Relaxed structures: Sn2Ge5Te7

In Sn2Ge5Te7, every Te atom was replaced by S or Se. Each began in the structure of Sn2Ge5Te7, and the atoms and the lattice relaxed within its symmetry.

Sn2Ge5Te7 (R-3m), unstable to distortion according to a learned potential, relaxed in LDA (SIESTA):
{"group": "R-3m", "cell": {"a": 4.239, "c": 73.043}, "sites": [["Ge", "3b", 0, 0, 0.5], ["Ge", "6c", 0, 0, 0.0686], ["Ge", "6c", 0, 0, 0.3562], ["Sn", "6c", 0, 0, 0.2156], ["Te", "3a", 0, 0, 0], ["Te", "6c", 0, 0, 0.144], ["Te", "6c", 0, 0, 0.2875], ["Te", "6c", 0, 0, 0.4247]]}

Sn2Ge5S7 (R-3m), unstable to distortion according to a learned potential, relaxed in PBEsol (VASP):
{"group": "R-3m", "cell": {"a": 3.844, "c": 66.508}, "sites": [["Ge", "3b", 0, 0, 0.5], ["Ge", "6c", 0, 0, 0.0681], ["Ge", "6c", 0, 0, 0.3561], ["S", "3a", 0, 0, 0], ["S", "6c", 0, 0, 0.144], ["S", "6c", 0, 0, 0.2879], ["S", "6c", 0, 0, 0.4241], ["Sn", "6c", 0, 0, 0.2159]]}

Sn2Ge5S7 (R-3m), unstable to distortion according to a learned potential, relaxed in LDA (SIESTA):
{"group": "R-3m", "cell": {"a": 3.843, "c": 66.43}, "sites": [["Ge", "3b", 0, 0, 0.5], ["Ge", "6c", 0, 0, 0.0682], ["Ge", "6c", 0, 0, 0.3561], ["S", "3a", 0, 0, 0], ["S", "6c", 0, 0, 0.144], ["S", "6c", 0, 0, 0.2879], ["S", "6c", 0, 0, 0.4242], ["Sn", "6c", 0, 0, 0.2158]]}

Sn2Ge5Se7 (R-3m), unstable to distortion according to a learned potential, relaxed in PBEsol (VASP):
{"group": "R-3m", "cell": {"a": 4.004, "c": 69.031}, "sites": [["Ge", "3b", 0, 0, 0.5], ["Ge", "6c", 0, 0, 0.0684], ["Ge", "6c", 0, 0, 0.3562], ["Se", "3a", 0, 0, 0], ["Se", "6c", 0, 0, 0.144], ["Se", "6c", 0, 0, 0.2877], ["Se", "6c", 0, 0, 0.4245], ["Sn", "6c", 0, 0, 0.2158]]}

Sn2Ge5Se7 (R-3m), unstable to distortion according to a learned potential, relaxed in LDA (SIESTA):
{"group": "R-3m", "cell": {"a": 4.012, "c": 69.12}, "sites": [["Ge", "3b", 0, 0, 0.5], ["Ge", "6c", 0, 0, 0.0685], ["Ge", "6c", 0, 0, 0.3562], ["Se", "3a", 0, 0, 0], ["Se", "6c", 0, 0, 0.144], ["Se", "6c", 0, 0, 0.2877], ["Se", "6c", 0, 0, 0.4245], ["Sn", "6c", 0, 0, 0.2157]]}
